Relaxed structures: TiSnS2Se2

In TiSnS2Se2, one Sn atom in 4 was replaced by Al, Nb or Sb. All runs used one cell of 24 atoms, in which the atoms and the lattice relaxed.

Al substituting for Sn in TiSnS2Se2 (P2/m), 1 in 4, relaxed in PBE+D3(BJ) (VASP):
{"group": "C2/m", "cell": {"a": 11.481, "b": 14.115, "c": 8.356, "beta": 131.02}, "sites": [["Al", "2a", 0, 0, 0], ["S", "8j", 0.0243, 0.3741, 0.8039], ["S", "8j", 0.029, 0.1167, 0.8207], ["Se", "4i", 0.1939, 0, 0.6587], ["Se", "4i", 0.2007, 0.5, 0.6767], ["Se", "8j", 0.1902, 0.248, 0.6586], ["Sn", "2b", 0, 0.5, 0], ["Sn", "4g", 0, 0.2481, 0], ["Ti", "8j", 0.2444, 0.1236, 0.4844]]}

Nb substituting for Sn in TiSnS2Se2 (P2/m), 1 in 4, relaxed in PBE+D3(BJ) (VASP):
{"group": "C2/m", "cell": {"a": 11.469, "b": 14.45, "c": 8.396, "beta": 132.15}, "sites": [["Nb", "2a", 0, 0, 0], ["S", "8j", 0.0236, 0.3778, 0.8009], ["S", "8j", 0.0365, 0.1198, 0.8286], ["Se", "4i", 0.1901, 0, 0.6526], ["Se", "4i", 0.1991, 0.5, 0.6751], ["Se", "8j", 0.1893, 0.2494, 0.651], ["Sn", "2b", 0, 0.5, 0], ["Sn", "4g", 0, 0.2557, 0], ["Ti", "8j", 0.2401, 0.1224, 0.4829]]}

Sb substituting for Sn in TiSnS2Se2 (P2/m), 1 in 4, relaxed in PBE+D3(BJ) (VASP):
{"group": "C2/m", "cell": {"a": 11.523, "b": 14.3, "c": 8.565, "beta": 131.6}, "sites": [["S", "8j", 0.0266, 0.1264, 0.8051], ["S", "8j", 0.0268, 0.375, 0.8101], ["Sb", "2a", 0, 0, 0], ["Se", "4i", 0.1909, 0, 0.6571], ["Se", "4i", 0.1909, 0.5, 0.6519], ["Se", "8j", 0.193, 0.2509, 0.658], ["Sn", "2b", 0, 0.5, 0], ["Sn", "4g", 0, 0.2506, 0], ["Ti", "8j", 0.2465, 0.1246, 0.4985]]}
